Relaxed structures: Cd5S2Se3

In Cd5S2Se3, every Cd atom was replaced by Hg or Pb. Each began in the structure of Cd5S2Se3, and the atoms and the lattice relaxed within its symmetry.

Cd5S2Se3 (R3m), relaxed in LDA (VASP):
{"group": "R3m", "cell": {"a": 4.189, "c": 51.367}, "sites": [["Cd", "3a", 0, 0, 0.0033], ["Cd", "3a", 0, 0, 0.199], ["Cd", "3a", 0, 0, 0.4], ["Cd", "3a", 0, 0, 0.6011], ["Cd", "3a", 0, 0, 0.7967], ["S", "3a", 0, 0, 0.052], ["S", "3a", 0, 0, 0.4488], ["Se", "3a", 0, 0, 0.2497], ["Se", "3a", 0, 0, 0.6518], ["Se", "3a", 0, 0, 0.8476]]}

Cd5S2Se3 (R3m), relaxed in r2SCAN+SOC (our DFT code):
{"group": "R3m", "cell": {"a": 4.261, "c": 52.262}, "sites": [["Cd", "3a", 0, 0, 0.0032], ["Cd", "3a", 0, 0, 0.199], ["Cd", "3a", 0, 0, 0.4], ["Cd", "3a", 0, 0, 0.6011], ["Cd", "3a", 0, 0, 0.7968], ["S", "3a", 0, 0, 0.0519], ["S", "3a", 0, 0, 0.4488], ["Se", "3a", 0, 0, 0.2497], ["Se", "3a", 0, 0, 0.6518], ["Se", "3a", 0, 0, 0.8476]]}

Cd5S2Se3 (R3m), relaxed in TM (VASP):
{"group": "R3m", "cell": {"a": 4.247, "c": 52.09}, "sites": [["Cd", "3a", 0, 0, 0.0033], ["Cd", "3a", 0, 0, 0.199], ["Cd", "3a", 0, 0, 0.3999], ["Cd", "3a", 0, 0, 0.6012], ["Cd", "3a", 0, 0, 0.7967], ["S", "3a", 0, 0, 0.0521], ["S", "3a", 0, 0, 0.4488], ["Se", "3a", 0, 0, 0.2497], ["Se", "3a", 0, 0, 0.6519], ["Se", "3a", 0, 0, 0.8475]]}

Cd5S2Se3 (R3m), relaxed in PBEsol0+SOC (our DFT code):
{"group": "R3m", "cell": {"a": 4.212, "c": 51.672}, "sites": [["Cd", "3a", 0, 0, 0.2032], ["Cd", "3a", 0, 0, 0.3989], ["Cd", "3a", 0, 0, 0.6], ["Cd", "3a", 0, 0, 0.801], ["Cd", "3a", 0, 0, 0.9968], ["S", "3a", 0, 0, 0.5512], ["S", "3a", 0, 0, 0.9481], ["Se", "3a", 0, 0, 0.1523], ["Se", "3a", 0, 0, 0.3482], ["Se", "3a", 0, 0, 0.7503]]}

Cd5S2Se3 (R3m), relaxed in rev-vdW-DF2 (CP2K):
{"group": "R3m", "cell": {"a": 4.307, "c": 52.825}, "sites": [["Cd", "3a", 0, 0, 0.0033], ["Cd", "3a", 0, 0, 0.199], ["Cd", "3a", 0, 0, 0.3999], ["Cd", "3a", 0, 0, 0.6011], ["Cd", "3a", 0, 0, 0.7968], ["S", "3a", 0, 0, 0.0519], ["S", "3a", 0, 0, 0.4487], ["Se", "3a", 0, 0, 0.2497], ["Se", "3a", 0, 0, 0.6518], ["Se", "3a", 0, 0, 0.8476]]}

Hg5S2Se3 (R3m), relaxed in r2SCAN+SOC (our DFT code):
{"group": "R3m", "cell": {"a": 4.282, "c": 52.541}, "sites": [["Hg", "3a", 0, 0, 0.0033], ["Hg", "3a", 0, 0, 0.1991], ["Hg", "3a", 0, 0, 0.3999], ["Hg", "3a", 0, 0, 0.6012], ["Hg", "3a", 0, 0, 0.7968], ["S", "3a", 0, 0, 0.0519], ["S", "3a", 0, 0, 0.4488], ["Se", "3a", 0, 0, 0.2497], ["Se", "3a", 0, 0, 0.6517], ["Se", "3a", 0, 0, 0.8476]]}

Hg5S2Se3 (R3m), relaxed in HSE06 (our DFT code):
{"group": "R3m", "cell": {"a": 4.293, "c": 52.702}, "sites": [["Hg", "3a", 0, 0, 0.2031], ["Hg", "3a", 0, 0, 0.3988], ["Hg", "3a", 0, 0, 0.6001], ["Hg", "3a", 0, 0, 0.8009], ["Hg", "3a", 0, 0, 0.9968], ["S", "3a", 0, 0, 0.5512], ["S", "3a", 0, 0, 0.9482], ["Se", "3a", 0, 0, 0.1523], ["Se", "3a", 0, 0, 0.3483], ["Se", "3a", 0, 0, 0.7503]]}

Hg5S2Se3 (R3m), relaxed in PBEsol0+SOC (our DFT code):
{"group": "R3m", "cell": {"a": 4.221, "c": 51.761}, "sites": [["Hg", "3a", 0, 0, 0.0032], ["Hg", "3a", 0, 0, 0.1991], ["Hg", "3a", 0, 0, 0.3999], ["Hg", "3a", 0, 0, 0.6011], ["Hg", "3a", 0, 0, 0.7969], ["S", "3a", 0, 0, 0.0519], ["S", "3a", 0, 0, 0.4488], ["Se", "3a", 0, 0, 0.2497], ["Se", "3a", 0, 0, 0.6517], ["Se", "3a", 0, 0, 0.8477]]}

Hg5S2Se3 (R3m), relaxed in rev-vdW-DF2 (CP2K):
{"group": "R3m", "cell": {"a": 4.347, "c": 53.349}, "sites": [["Hg", "3a", 0, 0, 0.0035], ["Hg", "3a", 0, 0, 0.199], ["Hg", "3a", 0, 0, 0.3999], ["Hg", "3a", 0, 0, 0.6013], ["Hg", "3a", 0, 0, 0.7966], ["S", "3a", 0, 0, 0.052], ["S", "3a", 0, 0, 0.4488], ["Se", "3a", 0, 0, 0.2496], ["Se", "3a", 0, 0, 0.6518], ["Se", "3a", 0, 0, 0.8475]]}

Pb5S2Se3 (R3m), unstable to distortion according to a learned potential, relaxed in PBEsol (our DFT code):
{"group": "R3m", "cell": {"a": 4.125, "c": 71.194}, "sites": [["Pb", "3a", 0, 0, 0.004], ["Pb", "3a", 0, 0, 0.2011], ["Pb", "3a", 0, 0, 0.402], ["Pb", "3a", 0, 0, 0.6026], ["Pb", "3a", 0, 0, 0.7998], ["S", "3a", 0, 0, 0.0497], ["S", "3a", 0, 0, 0.4475], ["Se", "3a", 0, 0, 0.2477], ["Se", "3a", 0, 0, 0.6492], ["Se", "3a", 0, 0, 0.8463]]}

Pb5S2Se3 (R3m), unstable to distortion according to a learned potential, relaxed in LDA (VASP):
{"group": "R3m", "cell": {"a": 4.081, "c": 70.084}, "sites": [["Pb", "3a", 0, 0, 0.0044], ["Pb", "3a", 0, 0, 0.2015], ["Pb", "3a", 0, 0, 0.4023], ["Pb", "3a", 0, 0, 0.6029], ["Pb", "3a", 0, 0, 0.8001], ["S", "3a", 0, 0, 0.0493], ["S", "3a", 0, 0, 0.4472], ["Se", "3a", 0, 0, 0.2475], ["Se", "3a", 0, 0, 0.6489], ["Se", "3a", 0, 0, 0.846]]}

Pb5S2Se3 (R3m), unstable to distortion according to a learned potential, relaxed in r2SCAN+SOC (our DFT code):
{"group": "R3m", "cell": {"a": 4.057, "c": 77.24}, "sites": [["Pb", "3a", 0, 0, 0.0032], ["Pb", "3a", 0, 0, 0.2006], ["Pb", "3a", 0, 0, 0.4015], ["Pb", "3a", 0, 0, 0.6019], ["Pb", "3a", 0, 0, 0.7995], ["S", "3a", 0, 0, 0.0501], ["S", "3a", 0, 0, 0.4482], ["Se", "3a", 0, 0, 0.2483], ["Se", "3a", 0, 0, 0.6497], ["Se", "3a", 0, 0, 0.847]]}

Pb5S2Se3 (R3m), unstable to distortion according to a learned potential, relaxed in TM (VASP):
{"group": "R3m", "cell": {"a": 4.001, "c": 75.41}, "sites": [["Pb", "3a", 0, 0, 0.2], ["Pb", "3a", 0, 0, 0.3975], ["Pb", "3a", 0, 0, 0.598], ["Pb", "3a", 0, 0, 0.7988], ["Pb", "3a", 0, 0, 0.9961], ["S", "3a", 0, 0, 0.5525], ["S", "3a", 0, 0, 0.9505], ["Se", "3a", 0, 0, 0.1535], ["Se", "3a", 0, 0, 0.3509], ["Se", "3a", 0, 0, 0.7522]]}

Pb5S2Se3 (R3m), unstable to distortion according to a learned potential, relaxed in HSE06 (our DFT code):
{"group": "R3m", "cell": {"a": 4.137, "c": 75.053}, "sites": [["Pb", "3a", 0, 0, 0.2007], ["Pb", "3a", 0, 0, 0.3981], ["Pb", "3a", 0, 0, 0.5986], ["Pb", "3a", 0, 0, 0.7995], ["Pb", "3a", 0, 0, 0.9967], ["S", "3a", 0, 0, 0.5518], ["S", "3a", 0, 0, 0.9497], ["Se", "3a", 0, 0, 0.153], ["Se", "3a", 0, 0, 0.3502], ["Se", "3a", 0, 0, 0.7516]]}

Pb5S2Se3 (R3m), unstable to distortion according to a learned potential, relaxed in PBEsol0+SOC (our DFT code):
{"group": "R3m", "cell": {"a": 3.982, "c": 76.925}, "sites": [["Pb", "3a", 0, 0, 0.2004], ["Pb", "3a", 0, 0, 0.3981], ["Pb", "3a", 0, 0, 0.5985], ["Pb", "3a", 0, 0, 0.7994], ["Pb", "3a", 0, 0, 0.9969], ["S", "3a", 0, 0, 0.5518], ["S", "3a", 0, 0, 0.9499], ["Se", "3a", 0, 0, 0.1529], ["Se", "3a", 0, 0, 0.3504], ["Se", "3a", 0, 0, 0.7517]]}

Pb5S2Se3 (R3m), unstable to distortion according to a learned potential, relaxed in rev-vdW-DF2 (CP2K) (doubtful: it relaxed to a cell whose proportions differ from the given one's by over 8%):
{"group": "R3m", "cell": {"a": 4.236, "c": 71.524}, "sites": [["Pb", "3a", 0, 0, 0.0042], ["Pb", "3a", 0, 0, 0.201], ["Pb", "3a", 0, 0, 0.402], ["Pb", "3a", 0, 0, 0.6026], ["Pb", "3a", 0, 0, 0.7996], ["S", "3a", 0, 0, 0.0498], ["S", "3a", 0, 0, 0.4474], ["Se", "3a", 0, 0, 0.2479], ["Se", "3a", 0, 0, 0.6494], ["Se", "3a", 0, 0, 0.8463]]}

Hg5S2Se3 (R3m), held on the lattice of Cd5S2Se3, relaxed in r2SCAN+SOC (our DFT code):
{"group": "R3m", "cell": {"a": 4.261, "c": 52.263}, "sites": [["Hg", "3a", 0, 0, 0.0034], ["Hg", "3a", 0, 0, 0.1991], ["Hg", "3a", 0, 0, 0.3999], ["Hg", "3a", 0, 0, 0.6012], ["Hg", "3a", 0, 0, 0.7967], ["S", "3a", 0, 0, 0.052], ["S", "3a", 0, 0, 0.4488], ["Se", "3a", 0, 0, 0.2496], ["Se", "3a", 0, 0, 0.6517], ["Se", "3a", 0, 0, 0.8476]]}

Hg5S2Se3 (R3m), held on the lattice of Cd5S2Se3, relaxed in HSE06 (our DFT code):
{"group": "R3m", "cell": {"a": 4.269, "c": 52.366}, "sites": [["Hg", "3a", 0, 0, 0.2032], ["Hg", "3a", 0, 0, 0.3988], ["Hg", "3a", 0, 0, 0.6001], ["Hg", "3a", 0, 0, 0.8009], ["Hg", "3a", 0, 0, 0.9968], ["S", "3a", 0, 0, 0.5512], ["S", "3a", 0, 0, 0.9482], ["Se", "3a", 0, 0, 0.1523], ["Se", "3a", 0, 0, 0.3483], ["Se", "3a", 0, 0, 0.7503]]}

Hg5S2Se3 (R3m), held on the lattice of Cd5S2Se3, relaxed in PBEsol0+SOC (our DFT code):
{"group": "R3m", "cell": {"a": 4.212, "c": 51.667}, "sites": [["Hg", "3a", 0, 0, 0.0032], ["Hg", "3a", 0, 0, 0.1991], ["Hg", "3a", 0, 0, 0.3999], ["Hg", "3a", 0, 0, 0.6011], ["Hg", "3a", 0, 0, 0.7968], ["S", "3a", 0, 0, 0.0519], ["S", "3a", 0, 0, 0.4488], ["Se", "3a", 0, 0, 0.2497], ["Se", "3a", 0, 0, 0.6517], ["Se", "3a", 0, 0, 0.8477]]}

Hg5S2Se3 (R3m), held on the lattice of Cd5S2Se3, relaxed in rev-vdW-DF2 (CP2K):
{"group": "R3m", "cell": {"a": 4.307, "c": 52.825}, "sites": [["Hg", "3a", 0, 0, 0.0036], ["Hg", "3a", 0, 0, 0.199], ["Hg", "3a", 0, 0, 0.3999], ["Hg", "3a", 0, 0, 0.6013], ["Hg", "3a", 0, 0, 0.7965], ["S", "3a", 0, 0, 0.0521], ["S", "3a", 0, 0, 0.4488], ["Se", "3a", 0, 0, 0.2496], ["Se", "3a", 0, 0, 0.6518], ["Se", "3a", 0, 0, 0.8474]]}
